Relaxed structures: GaAlPSb

In GaAlPSb, every P atom was replaced by N or As. Each began in the structure of GaAlPSb, and the atoms and the lattice relaxed within its symmetry.

GaAlNSb (R3m), unstable to distortion according to a learned potential, relaxed in PBEsol (VASP):
{"group": "R3m", "cell": {"a": 3.131, "c": 48.873}, "sites": [["Al", "3a", 0, 0, 0.5237], ["Al", "3a", 0, 0, 0.9625], ["Ga", "3a", 0, 0, 0.243], ["Ga", "3a", 0, 0, 0.7439], ["N", "3a", 0, 0, 0.2027], ["N", "3a", 0, 0, 0.9232], ["Sb", "3a", 0, 0, 0.4674], ["Sb", "3a", 0, 0, 0.6836]]}

GaAlAsSb (R3m), relaxed in PBEsol (VASP):
{"group": "R3m", "cell": {"a": 4.181, "c": 41.008}, "sites": [["Al", "3a", 0, 0, 0.505], ["Al", "3a", 0, 0, 0.9949], ["As", "3a", 0, 0, 0.1897], ["As", "3a", 0, 0, 0.9349], ["Ga", "3a", 0, 0, 0.2499], ["Ga", "3a", 0, 0, 0.7499], ["Sb", "3a", 0, 0, 0.4399], ["Sb", "3a", 0, 0, 0.6858]]}

GaAlAsSb (R3m), held on the lattice of GaAlPSb, relaxed in PBEsol (VASP):
{"group": "R3m", "cell": {"a": 4.099, "c": 40.322}, "sites": [["Al", "3a", 0, 0, 0.0053], ["Al", "3a", 0, 0, 0.4948], ["As", "3a", 0, 0, 0.0653], ["As", "3a", 0, 0, 0.8104], ["Ga", "3a", 0, 0, 0.2501], ["Ga", "3a", 0, 0, 0.7501], ["Sb", "3a", 0, 0, 0.3141], ["Sb", "3a", 0, 0, 0.5598]]}
